Relaxed structures: Mg2SnBr6

Biaxial strain was applied to a sheet of Mg2SnBr6 in its plane. Positive strain is tensile. Only the atoms relaxed in the strained cells.

A sheet of Mg2SnBr6, relaxed in PBEsol (GPAW):
9
Lattice="10.6808 -0.0085 0 -0.7148 3.8503 0 0 0 16.3529" pbc="T T F"
Br 1.095 2.195 6.536
Br 4.625 0.859 6.69
Br 7.461 3.377 6.664
Sn 0 0 8.176
Mg 6.785 1.26 8.191
Mg 3.181 2.582 8.162
Br 2.505 0.465 9.689
Br 5.341 2.983 9.663
Br 8.871 1.647 9.817

A sheet of Mg2SnBr6, -1.6% biaxial strain in its plane, relaxed in PBEsol (GPAW):
9
Lattice="10.5099 -0.0084 0 -0.7034 3.7887 0 0 0 16.3529" pbc="T T F"
Br 1.072 2.159 6.493
Br 7.344 3.323 6.638
Br 4.553 0.845 6.67
Sn 0 0 8.176
Mg 6.685 1.241 8.199
Mg 3.122 2.539 8.154
Br 2.463 0.457 9.714
Br 5.253 2.935 9.683
Br 8.734 1.622 9.86

A sheet of Mg2SnBr6, -0.8% biaxial strain in its plane, relaxed in PBEsol (GPAW):
9
Lattice="10.5954 -0.0085 0 -0.7091 3.8195 0 0 0 16.3529" pbc="T T F"
Br 1.084 2.177 6.514
Br 4.589 0.852 6.679
Br 7.402 3.35 6.651
Sn 0 0 8.176
Mg 6.735 1.25 8.195
Mg 3.151 2.561 8.158
Br 2.484 0.461 9.702
Br 5.297 2.959 9.673
Br 8.802 1.634 9.839

A sheet of Mg2SnBr6, +0.8% biaxial strain in its plane, relaxed in PBEsol (GPAW):
9
Lattice="10.7663 -0.0086 0 -0.7206 3.8811 0 0 0 16.3529" pbc="T T F"
Br 1.105 2.213 6.557
Br 4.661 0.865 6.7
Br 7.521 3.404 6.676
Sn 0 0 8.176
Mg 6.836 1.269 8.187
Mg 3.21 2.603 8.166
Br 2.525 0.469 9.677
Br 5.384 3.007 9.653
Br 8.941 1.66 9.796

A sheet of Mg2SnBr6, +1.6% biaxial strain in its plane, relaxed in PBEsol (GPAW):
9
Lattice="10.8517 -0.0087 0 -0.7263 3.9119 0 0 0 16.3529" pbc="T T F"
Br 1.115 2.23 6.578
Br 4.698 0.872 6.711
Br 7.58 3.431 6.688
Sn 0 0 8.176
Mg 6.887 1.279 8.182
Mg 3.238 2.625 8.17
Br 5.428 3.031 9.642
Br 2.545 0.473 9.665
Br 9.011 1.673 9.775
